Crystal record: Sr3Ga2O6 (I4/mmm)

The starting structure is a calculated one from the Open Quantum Materials Database.

Structure relaxed by r2SCAN in the program VASP. Also run on that structure: the hybrid HSE06 (VASP). Relaxed separately: PBEsol (VASP) and the machine-learned potential MACE-MPA-0.

Computing times, on virtual CPUs of a shared Intel Xeon server
Method | k-points | One run
r2SCAN (VASP) | 7×7×7 | 4.6 min on 2 CPUs
PBEsol (VASP) | 7×7×7 | 3.1 min on 1 CPU
LAK (VASP) | 7×7×7 | 4.3 min on 2 CPUs
TM (VASP) | 7×7×7 | 2.3 min on 6 CPUs
HSE06 (VASP) | 8×8×8 | 89 min on 16 CPUs
MACE-MPA-0 | n/a | under 1 s on 1 CPU
One run is the wall time to compute the 11-atom cell from scratch, at fixed geometry with those k-points, plus any analysis of its bands, orbitals and charges, which differs between methods. HSE06 (VASP) takes its exact exchange from every second k-point along each axis.

The crystal is tetragonal, I4/mmm (No. 139), with a = 3.859 Å, c = 20.222 Å. Its sites are O 4e (0, 0, 0.3035), 8g (0, 1/2, 0.0845); Ga 4e (0, 0, 0.3961); Sr 2a (0, 0, 0), 4e (0, 0, 0.1817).

Property | r2SCAN | HSE06 | PBEsol | MACE-MPA-0
Band gap (eV) | 1.71 | 2.80 | 1.20 | n/a
Formation energy (eV/atom) | −2.681 | n/a | −2.513 | −2.547
Volume per atom (Å³) | 13.69 | n/a | 13.53 | 14.11
Bulk modulus (GPa) | n/a | n/a | n/a | 111
Harmonic-mean electron mass (m_e) | 0.376 | n/a | 0.338 | n/a
Harmonic-mean hole mass (m_e) | 1.12 | n/a | 1.07 | n/a

In r2SCAN the gap is indirect; the valence edge is mainly O p; the conduction edge is mainly Ga s and O s.

At 0 K, MACE-MPA-0 finds no imaginary vibration in a supercell of 44 atoms.